Crystal record: In2PAs (Ama2)

This crystal was derived from In2PAs (I-42d; itself made from InP by substitution) by rearranging the P and As atoms into a pattern of space group Ama2.

How was it computed?
The geometry is from PBEsol (VASP, 450 eV cutoff) under symmetry constraints. Single-point runs followed with the hybrid HSE06@PBE (GPAW).

Computing times, on virtual CPUs of a shared server
Method | k-points | One run
PBEsol (VASP) | 4×4×3 | not given
LAK (VASP) | 4×4×3 | not given
HSE06@PBE (GPAW) | 2×2×2 | 3.5 min on 4 CPUs
One run is the wall time to compute the 16-atom cell from scratch, at fixed geometry with those k-points, plus any analysis of its bands, orbitals and charges, which differs between methods.

The formation energy's elemental references include orthorhombic P.

Where are the atoms?
The crystal is orthorhombic (Ama2). Its primitive cell in POSCAR format:
In2PAs
1.0
-5.9747 2.993 -2.993
-5.9747 -2.993 2.993
0 5.9878 5.9878
P As In
4 4 8
Direct
0.0008 0.4991 0.25
0.4991 0.0008 0.75
0.4998 0.4998 0
0.4998 0.4998 0.5
0.0004 0.0004 0.5
0.4992 0.0008 0.25
0.0008 0.4992 0.75
0.0004 0.0004 0
0.8782 0.8668 0.25
0.383 0.3719 0.75
0.3797 0.8703 0.9944
0.8703 0.3797 0.4944
0.3719 0.383 0.25
0.8668 0.8782 0.75
0.8703 0.3797 0.0056
0.3797 0.8703 0.5056

What does the calculation predict?
Method | Band gap (eV) | Formation energy (eV/atom) | Volume per atom (Å³)
PBEsol | 0.05 | −0.193 | 26.77
HSE06@PBE | 0.77 | n/a | n/a

The PBEsol gap is so narrow that the bands may be crossed or inverted. LAK in the program VASP disagrees on the band gap, giving 1.08 eV.

What has been measured?
A sample of this composition has been made, with a cell that fits F-43m (quoted by Kekelidze et al., 2022).

What is known of its stability?
At 0 K, the machine-learned potential MACE-MPA-0+D3(BJ) finds no imaginary vibration at the zone centre. In PBEsol another ordering, of space group Fdd2, lies 2 meV/atom lower.